Crystal record: BaSrHgSn (P4/mmm)

BaSrHgSn was derived from Sr2HgSn (Fm-3m) by rearranging the Sn and Hg atoms into a pattern of space group P4/mmm, then making a 1 + 1 superlattice of Sr and Ba (001) planes.

VASP relaxed the cell in r2SCAN, with PBE PAW potentials (Sr_sv, Sn_d, Ba_sv_GW, Hg), a 520 eV cutoff, Gaussian smearing of 0.1 eV. That geometry also served for the hybrid HSE06 (VASP). A copy was also relaxed with PBEsol (GPAW) and the machine-learned potential PET-MAD-S 1.6.

Computing times, on virtual CPUs of a shared Intel Xeon server
Method | k-points | One run
r2SCAN (VASP) | 7×7×5 | not given
r2SCAN (GPAW) | 7×7×5 | 2.7 min on 8 CPUs
PBEsol (GPAW) | 7×7×5 | 3.5 min on 2 CPUs
TPSS (VASP) | 7×7×5 | not given
MS-PBEl (VASP) | 7×7×5 | not given
HSE06 (VASP) | 6×6×6 | not given
PET-MAD-S 1.6 | n/a | under 1 s on 1 CPU
One run is the wall time to compute the 8-atom cell from scratch, at fixed geometry with those k-points, plus any analysis of its bands, orbitals and charges, which differs between methods. HSE06 (VASP) takes its exact exchange from every second k-point along each axis.

HSE06 tends to make a metal's bands too wide and its moments too large, so a GGA is often nearer to measurement. The density of states is a broadened average over interpolated bands, and can be 20% or more from the value at the Fermi level itself.

Property | Method and value
Formation energy (eV/atom) | r2SCAN gives −0.684, PBEsol gives −0.622, PET-MAD-S 1.6 gives −0.730
Volume per atom (Å³) | r2SCAN gives 34.92, PBEsol gives 33.48, PET-MAD-S 1.6 gives 34.44
Bulk modulus (GPa) | PET-MAD-S 1.6 gives 36
Density of states within 0.4 eV of E_F (states/eV per atom) | r2SCAN gives 0.51, HSE06 gives 0.44, PBEsol gives 0.57

It has no band gap in r2SCAN. It has none in HSE06 either.

At 0 K, PET-MAD-S 1.6 finds no imaginary vibration in a supercell of 64 atoms.

data_BaSrHgSn
_symmetry_space_group_name_H-M 'P4/mmm'
_symmetry_Int_Tables_number 123
_cell_length_a 5.832
_cell_length_b 5.832
_cell_length_c 8.213
_cell_angle_alpha 90
_cell_angle_beta 90
_cell_angle_gamma 90
loop_
_atom_site_label
_atom_site_fract_x
_atom_site_fract_y
_atom_site_fract_z
Ba1 0 0.5 0
Sr1 0 0.5 0.5
Sn1 0 0 0.273
Hg1 0.5 0.5 0.2634